Monoclinic RbAgAu6S4 from first principles

RbAgAu6S4 was built from RbKAu6S4 (Cm; itself made from KCu3S2 by substitution) by replacing K by Ag.

How was it computed?
The geometry is from PBE (VASP, 450 eV cutoff) under symmetry constraints. Single-point runs followed with the hybrid HSE06@PBE (GPAW).

Computing times, on virtual CPUs of a shared server
Method | k-points | One run
PBE (VASP) | 6×6×3 | not given
HSE06@PBE (GPAW) | 3×3×2 | 4.9 min on 4 CPUs
One run is the wall time to compute the 12-atom cell from scratch, at fixed geometry with those k-points, plus any analysis of its bands, orbitals and charges, which differs between methods.

An atom moved by 2.4 Å as the cell relaxed, so its bonds may not be those that it was built with. The cell's proportions changed by 61% as it relaxed. A machine-learned potential finds that this structure, once disturbed, distorts and gains at least 13 meV per atom. The HSE06@PBE k-mesh misses a band edge, which was reached by a step of 0.36 eV along the PBE bands. The formation energy's elemental references include the S8 molecule. In PBE, the valence edge lies off the points of symmetry and was only roughly located, which at times puts the hole mass 10% or more off.

Where are the atoms?
The crystal is monoclinic (Cm). Its primitive cell in POSCAR format:
RbAgAu6S4
1.0
0 -4.4615 0
-2.0117 2.2307 -8.3796
8.408 0 -1.9835
S Ag Rb Au
4 1 1 6
Direct
0.4743 0.9486 0.5563
0.2938 0.5876 0.9498
0.7451 0.4902 0.405
0.5327 0.0654 0.0728
0.8552 0.7103 0.22
0.102 0.204 0.7695
0.3751 0.7502 0.7366
0.9579 0.9158 0.4801
0.6416 0.2832 0.2312
0.2555 0.511 0.4784
0.7558 0.5116 0.955
0.011 0.0221 0.1453

What does the calculation predict?
Method | Band gap (eV) | Formation energy (eV/atom) | Volume per atom (Å³) | Harmonic-mean hole mass (m_e)
PBE | 1.01 | −0.138 | 27.68 | 1.84
HSE06@PBE | 1.66 | n/a | n/a | n/a

In PBE the gap is nearly direct; the valence edge is mainly Au d and S p. The machine-learned potential PET-MAD-S 1.6+D3(BJ) has no result, as it relaxes the parent to another structure.